Relaxed structures: In2AsP

The As and P atoms of In2AsP were arranged in different patterns on the sites that they share. All patterns used one cell of 16 atoms with 8 of these sites, and the atoms and the lattice relaxed.

In2AsP (P4/nmm), relaxed in r2SCAN (VASP):
{"group": "P4/nmm", "origin": 2, "cell": {"a": 3.962, "c": 11.18}, "sites": [["As", "2c", 0.25, 0.25, 0.8734], ["In", "2c", 0.25, 0.25, 0.1322], ["In", "2c", 0.25, 0.25, 0.6196], ["P", "2c", 0.25, 0.25, 0.3774]]}

In2AsP (P4/nmm), relaxed in PBEsol (GPAW):
{"group": "P4/nmm", "origin": 2, "cell": {"a": 3.934, "c": 11.058}, "sites": [["As", "2c", 0.25, 0.25, 0.8742], ["In", "2c", 0.25, 0.25, 0.1323], ["In", "2c", 0.25, 0.25, 0.6198], ["P", "2c", 0.25, 0.25, 0.3767]]}

In2AsP (P4/mmm), relaxed in r2SCAN (VASP):
{"group": "P4/mmm", "cell": {"a": 3.962, "c": 5.589}, "sites": [["As", "1c", 0.5, 0.5, 0], ["In", "1a", 0, 0, 0], ["In", "1d", 0.5, 0.5, 0.5], ["P", "1b", 0, 0, 0.5]]}

In2AsP (P4/mmm), relaxed in PBEsol (GPAW):
{"group": "P4/mmm", "cell": {"a": 3.935, "c": 5.527}, "sites": [["As", "1c", 0.5, 0.5, 0], ["In", "1a", 0, 0, 0], ["In", "1d", 0.5, 0.5, 0.5], ["P", "1b", 0, 0, 0.5]]}

In2AsP (Imma), relaxed in PBEsol (GPAW):
{"group": "Imma", "cell": {"a": 5.563, "b": 5.563, "c": 22.097}, "sites": [["As", "4e", 0, 0.25, 0.0645], ["As", "4e", 0, 0.25, 0.8106], ["In", "4e", 0, 0.25, 0.1923], ["In", "4e", 0, 0.25, 0.4377], ["In", "4e", 0, 0.25, 0.6824], ["In", "4e", 0, 0.25, 0.9377], ["P", "4e", 0, 0.25, 0.3143], ["P", "4e", 0, 0.25, 0.5607]]}

In2AsP (Imm2), relaxed in PBEsol (GPAW):
{"group": "Imm2", "cell": {"a": 5.564, "b": 5.564, "c": 22.11}, "sites": [["As", "2a", 0, 0, 0.1255], ["As", "2b", 0, 0.5, 0.2504], ["As", "2b", 0, 0.5, 0.5022], ["As", "2b", 0, 0.5, 0.9982], ["In", "2a", 0, 0, 0.2543], ["In", "2a", 0, 0, 0.5015], ["In", "2a", 0, 0, 0.7494], ["In", "2a", 0, 0, 0.9956], ["In", "2b", 0, 0.5, 0.1243], ["In", "2b", 0, 0.5, 0.3762], ["In", "2b", 0, 0.5, 0.6295], ["In", "2b", 0, 0.5, 0.8717], ["P", "2a", 0, 0, 0.3767], ["P", "2a", 0, 0, 0.626], ["P", "2a", 0, 0, 0.8729], ["P", "2b", 0, 0.5, 0.7508]]}
